Cd5Mn3Se4Te4 (R3m)

This crystal was derived from Cd5Zn3Se4Te4 (R3m; itself made from CdTe by substitution) by replacing Zn by Mn.

Method
PBEsol: plane-wave DFT, gave the structure
MACE-MPA-0: machine-learned potential, relaxed for itself
r2SCAN: meta-GGA DFT, relaxed for itself

Computing times, on virtual CPUs of a shared AMD EPYC server
Method | k-points | One run
PBEsol | 8×8×8 | 4.8 min on 6 CPUs
r2SCAN | 8×8×8 | 83 s on 12 CPUs
HSEsol | 4×4×4 | 96 s on 16 CPUs
HSE06 | 4×4×4 | 1.7 min on 16 CPUs
MACE-MPA-0 | n/a | under 1 s on 1 CPU
PBEsol+DMFT (w2dynamics) | 10×10×10 | not given
One run is the wall time to compute the 16-atom cell from scratch, at fixed geometry with those k-points, plus any analysis of its bands, orbitals and charges, which differs between methods. DMFT's k-points and times are for primitive cells, which can have fewer atoms, and one run covers its bands and all the iterations of its loop.

Spin-orbit coupling is left out of the properties listed below, though the crystal holds Te. The formation energy's elemental references include antiferromagnetic fcc Mn. Bulk Cd5Mn3Se4Te4 was computed with parallel spins. At its relaxed geometry under PBEsol, the lower of two antiparallel starts ends about 55 meV per magnetic atom lower, so the moment, gap and stability given are not the ground state's.

Structure
data_Cd5Mn3Se4Te4
_symmetry_space_group_name_H-M 'R3m'
_symmetry_Int_Tables_number 160
_cell_length_a 4.382
_cell_length_b 4.382
_cell_length_c 85.362
_cell_angle_alpha 90
_cell_angle_beta 90
_cell_angle_gamma 120
loop_
_atom_site_label
_atom_site_fract_x
_atom_site_fract_y
_atom_site_fract_z
Mn1 0 0 0.3715
Mn2 0 0 0.7478
Mn3 0 0 0.8753
Se1 0 0 0.0315
Se2 0 0 0.5353
Se3 0 0 0.9046
Se4 0 0 0.6575
Cd1 0 0 0.0004
Cd2 0 0 0.1256
Cd3 0 0 0.5046
Cd4 0 0 0.2477
Cd5 0 0 0.6268
Te1 0 0 0.4035
Te2 0 0 0.7791
Te3 0 0 0.1582
Te4 0 0 0.2805

Properties
Method | Band gap (eV) | Formation energy (eV/atom) | Spin moment per atom (μB) | Volume per atom (Å³)
PBEsol | 0.00 | −0.285 | 0.93 | 29.57
MACE-MPA-0 | n/a | −0.438 | n/a | 31.94
r2SCAN | 0.26 | −0.668 | 0.94 | 30.73

It has no band gap in PBEsol, and the states at the Fermi level are mainly Mn d. Dynamical mean-field theory (PBEsol+DMFT in w2dynamics; U = 6 eV and J = 0.76 eV on Mn d; a static U of 3 eV on Se p and 2 eV on Te p) describes the paramagnet at 600 K. Such results depend on U and J, and a gap is typically 0.6 eV off. The paramagnet is an insulator, whose states are 17% Mn d just below the gap and 89% just above. It has a gap of about 0.7 eV and unscreened d moments of up to 4.5 μB.

Stability
At 0 K, MACE-MPA-0 finds no imaginary vibration in a supercell of 64 atoms.